Mg5CdLa8Ge2 (I4/mmm)

Mg5CdLa8Ge2 was built from Mg3La4Ge (P4/mmm) by replacing 16.7% of the Mg by Cd in an ordered pattern.

How was it computed?
r2SCAN: meta-GGA DFT (VASP), gave the structure
PBEsol: plane-wave DFT (VASP), relaxed for itself
PET-OMAD-S: machine-learned potential, relaxed for itself
SG4: plane-wave DFT (VASP), relaxed for itself

Computing times, on virtual CPUs of a shared Intel Xeon server
Method | k-points | One run
r2SCAN (VASP) | 6×6×6 | 5.6 min on 16 CPUs
PBEsol (VASP) | 6×6×6 | 4 min on 16 CPUs
SG4 (VASP) | 6×6×6 | 5.1 min on 16 CPUs
PET-OMAD-S | n/a | under 1 s on 1 CPU
One run is the wall time to compute the 16-atom cell from scratch, at fixed geometry with those k-points, plus any analysis of its bands, orbitals and charges, which differs between methods.

SG4 is a GGA for solids, built on the semiclassical atom's expansion to fourth order. The density of states is a broadened average over interpolated bands, and can be 20% or more from the value at the Fermi level itself.

Where are the atoms?
Tetragonal, I4/mmm (No. 139), with a = 5.639 Å, c = 30.084 Å
Cd 2a (0, 0, 0)
Mg 2b (0, 0, 1/2), 4e (0, 0, 0.1301), 4e (0, 0, 0.3710)
Ge 4e (0, 0, 0.2497)
La 8g (0, 1/2, 0.0652), 8g (0, 1/2, 0.1991)

What is known of its stability?
At 0 K, PET-OMAD-S finds a vibration that is very soft or unstable.

What does the calculation predict?
Property | r2SCAN | PBEsol | PET-OMAD-S | SG4
Formation energy (eV/atom) | −0.349 | −0.298 | −0.383 | −0.311
Volume per atom (Å³) | 29.89 | 28.43 | 28.44 | 28.50
Bulk modulus (GPa) | n/a | n/a | 40 | n/a
Density of states within 0.4 eV of E_F (states/eV per atom) | 0.89 | 0.95 | n/a | 0.95

It has no band gap in r2SCAN, and the states at the Fermi level are mainly La d.